Crystal record: Bi2Sb4STe8 (Cm)

The starting structure is that of Sb2Te3 (R-3m), with 1/9 of the Te replaced by S and 1/3 of the Sb replaced by Bi in one ordered arrangement.

VASP relaxed the cell in HSE06+D3, with PBE PAW potentials (S, Sb_GW, Te_GW, Bi_d), a 450 eV cutoff, Gaussian smearing of 0.02 eV, 25% exact exchange screened at 0.2 1/Å, Pulay mixing, and energies, forces and stresses corrected to twice the k-points along each axis by r2SCAN's change. That geometry also served for the hybrid HSEsol+SOC (our DFT code). A copy was also relaxed with r2SCAN+D3(BJ) (our DFT code).

Computing times, on virtual CPUs of a shared AMD EPYC server
Method | k-points | One run
HSE06+D3 (VASP) | 3×2×1 | not given
r2SCAN+D3(BJ) (our DFT code) | 6×3×2 | 2.5 min on 2 CPUs
SCAN+rVV10 (VASP) | 6×3×2 | not given
r2SCAN+rVV10 (our DFT code) | 6×3×2 | 74 s on 2 CPUs
HSEsol+SOC (our DFT code) | 5×2×2 | 12 min on 12 CPUs
One run is the wall time to compute the 15-atom cell from scratch, at fixed geometry with those k-points, plus any analysis of its bands, orbitals and charges, which differs between methods. Semilocal runs correct the energies, forces and stresses of HSE06+D3 (VASP) and HSEsol+SOC (our DFT code) for a coarse k-mesh, and a single run's time leaves them out.

The formation energy's elemental references include the S8 molecule. HSE06+D3 (VASP): In tests on layered crystals, this functional mostly had a layer's own lattice within 1%, but put the layers 2 to 3% too far apart. HSEsol is HSE06's screened hybrid on PBEsol in place of PBE. The HSE06+D3 k-mesh is coarse, which can put its gap about 0.1 eV off.

Band gap (eV): HSE06+D3 gives 0.49, r2SCAN+D3(BJ) gives 0.33, HSEsol+SOC gives 0.13
Formation energy (eV/atom): r2SCAN+D3(BJ) gives −0.194
Volume per atom (Å³): HSE06+D3 gives 32.12, r2SCAN+D3(BJ) gives 32.58
Harmonic-mean electron mass (m_e): r2SCAN+D3(BJ) gives 0.127

In HSE06+D3 the gap is direct; the valence edge is mainly Te p.

The crystal is monoclinic (Cm). Its primitive cell in POSCAR format:
Bi2Sb4STe8
1.0
0 -4.2475 0
10.3359 -2.1237 0.0302
1.2935 -2.1237 10.98
S Sb Te Bi
1 4 8 2
Direct
0.3401 0.9914 0.3283
0.1989 0.8064 0.7957
0.4695 0.1931 0.8679
0.8582 0.8273 0.4563
0.1359 0.1918 0.5364
0.9566 0.3548 0.7321
0.7148 0.6449 0.9256
0.002 0.0023 0.9937
0.6171 0.3559 0.4098
0.3785 0.6613 0.5818
0.6653 0.0017 0.6677
0.2884 0.3446 0.0785
0.0435 0.6411 0.2718
0.5227 0.813 0.1416
0.8084 0.1704 0.2128